Orthorhombic Tm2NiSn4 from first principles

The starting structure is that of Zr2CuGe4 (Cmcm), with Zr replaced by Tm, Cu replaced by Ni, and Ge replaced by Sn.

Method
VASP relaxed the atoms and the lattice in PBE, with PBE PAW potentials (Ni_pv, Sn_d, Tm_3), a 520 eV cutoff, Gaussian smearing of 0.1 eV and 6×6×6 k-points along the computed cell's own vectors. The spins are collinear and spin–orbit coupling is left out, so no moment has an orbital part. An atom's moment is the part within a sphere round it, so the atoms' moments needn't add up to the cell's.

Computing times, on virtual CPUs of a shared server
Method | k-points | Work | Runs | Total CPU time
PBE (VASP) | 6×6×6 | 1 cell of 14 atoms, relaxed | 6 | 15 h
A total includes any relaxation, mostly from another method's geometry, and further runs for band edges, spin states, other properties or references, whose cells and meshes can differ.

The 4f electrons of Tm are frozen in the core, as in Tm³⁺, so no computed moment includes theirs. By Hund's rules the free ion has 7 μB, from spin and orbit together, and a crystal's field can lower that. The PBE formation energy is against the pure elements, each relaxed by the same method, and has no fitted corrections. In a test on known compounds, such values lay typically 0.05 eV per atom from measured enthalpies, and over 0.18 in one case of ten. It doesn't show whether the crystal is stable against other compounds.

Results
Net spin moment of the 14-atom cell, without the 4f electrons of Tm: PBE gives 0.00 μB
Formation energy: PBE gives −0.510 eV/atom
Volume: PBE gives 23.29 Å³ per atom

In PBE the state given has no atom with a moment of 0.1 μB or more, and no gap or one of under 0.1 eV. Its spins started with sizes of 1.5 μB on Ni. The crystal was first relaxed from a start with parallel spins, and two other patterns of signs were then tried at that geometry. Both ended with much the same moments as the first. An order that wasn't tried may lie lower. The relaxation kept the symmetry of the atoms and their starting spins. Any distortions of under 0.02 Å were then averaged out.

Structure
The crystal is orthorhombic (Cmcm). Its 14-atom cell in POSCAR format:
Tm2NiSn4
1.0
0 0 -4.3519
-4.3799 0 0
-2.19 17.1076 0
Ni Sn Tm
2 8 4
Direct
0.75 0.2505 0.499
0.25 0.7495 0.501
0.25 0.8819 0.2361
0.75 0.1181 0.7639
0.25 0.2078 0.5845
0.75 0.7922 0.4155
0.75 0.5311 0.9378
0.25 0.4689 0.0622
0.75 0.3831 0.2339
0.25 0.6169 0.7661
0.25 0.3091 0.3817
0.75 0.6909 0.6183
0.25 0.0454 0.9093
0.75 0.9546 0.0907

Spin moments in μB, without the 4f electrons of Tm, in the same order of atoms:
PBE: 0.00 0.00 0.00 0.00 0.00 0.00 0.00 0.00 0.00 0.00 0.00 0.00 0.00 0.00